Relaxed structures: ScTaO4

In ScTaO4, every Sc atom was replaced by Mn or Er. Each began in the structure of ScTaO4, and the atoms and the lattice relaxed within its symmetry.

ScTaO4 (P2/c), relaxed in PBEsol (VASP):
{"group": "P2/c", "cell": {"a": 4.804, "b": 5.679, "c": 5.104, "beta": 91.44}, "sites": [["O", "4g", 0.2348, 0.1149, 0.0941], ["O", "4g", 0.2822, 0.3934, 0.5655], ["Sc", "2e", 0, 0.1766, 0.75], ["Ta", "2f", 0.5, 0.3228, 0.25]]}

MnTaO4 (P2/c), spin-polarized, unstable to distortion according to a learned potential, relaxed in PBEsol (VASP):
{"group": "P2/c", "cell": {"a": 4.612, "b": 5.63, "c": 4.971, "beta": 90.86}, "sites": [["Mn", "2e", 0, 0.1574, 0.75], ["O", "4g", 0.2267, 0.1199, 0.0731], ["O", "4g", 0.2741, 0.3851, 0.579], ["Ta", "2f", 0.5, 0.3291, 0.25]]}

ErTaO4 (P2/c), spin-polarized, relaxed in PBEsol (VASP):
{"group": "P2/c", "cell": {"a": 5.087, "b": 5.415, "c": 5.277, "beta": 96.73}, "sites": [["Er", "2e", 0, 0.2312, 0.75], ["O", "4g", 0.2491, 0.0802, 0.0992], ["O", "4g", 0.2669, 0.4377, 0.4948], ["Ta", "2f", 0.5, 0.3067, 0.25]]}

ErTaO4 (P2/c), held on the lattice of ScTaO4, spin-polarized, relaxed in PBEsol (VASP):
{"group": "P2/c", "cell": {"a": 4.804, "b": 5.679, "c": 5.104, "beta": 91.44}, "sites": [["Er", "2e", 0, 0.2168, 0.75], ["O", "4g", 0.2514, 0.0912, 0.0923], ["O", "4g", 0.2633, 0.4364, 0.5133], ["Ta", "2f", 0.5, 0.3059, 0.25]]}
